Hexagonal HfVAlC from first principles

HfVAlC was derived from TiVAlC (P-3m1) by replacing Ti by Hf, then rearranging the Hf and V atoms into a pattern of space group P3m1.

How was it computed?
Structure relaxed by PBE in the program GPAW. Relaxed separately: the machine-learned potential MACE-MPA-0.

Computing times, on virtual CPUs of a shared server
Method | k-points | One run
PBE (GPAW) | 11×11×1 | 2.1 min on 8 CPUs
r2SCAN (VASP) | 11×11×1 | not given
MACE-MPA-0 | n/a | under 1 s on 1 CPU
One run is the wall time to compute the 16-atom cell from scratch, at fixed geometry with those k-points, plus any analysis of its bands, orbitals and charges, which differs between methods.

An atom moved by 0.9 Å as the cell relaxed, so its bonds may not be those that it was built with. The density of states is a broadened average over interpolated bands, and can be 20% or more from the value at the Fermi level itself. The formation energy's elemental references include diamond-cubic C.

Where are the atoms?
data_HfVAlC
_symmetry_space_group_name_H-M 'P-6m2'
_symmetry_Int_Tables_number 187
_cell_length_a 3.138
_cell_length_b 3.138
_cell_length_c 27.251
_cell_angle_alpha 90
_cell_angle_beta 90
_cell_angle_gamma 120
loop_
_atom_site_label
_atom_site_fract_x
_atom_site_fract_y
_atom_site_fract_z
C1 0 0 0.1355
C2 0 0 0.3857
Al1 0.6667 0.3333 0
Al2 0.6667 0.3333 0.5
Al3 0.3333 0.6667 0.2711
Hf1 0.6667 0.3333 0.1836
V1 0.6667 0.3333 0.3489
Hf2 0.3333 0.6667 0.0879
V2 0.3333 0.6667 0.423

What is known of its stability?
At 0 K, MACE-MPA-0 finds no imaginary vibration in a supercell of 64 atoms. In PBE another ordering, of space group P-3m1, lies 6 meV/atom lower.

What does the calculation predict?
Formation energy (eV/atom): PBE gives −0.543, MACE-MPA-0 gives −0.562
Volume per atom (Å³): PBE gives 14.53, MACE-MPA-0 gives 14.26
Bulk modulus (GPa): MACE-MPA-0 gives 159
Density of states within 0.4 eV of E_F (states/eV per atom): PBE gives 0.50

It has no band gap in PBE.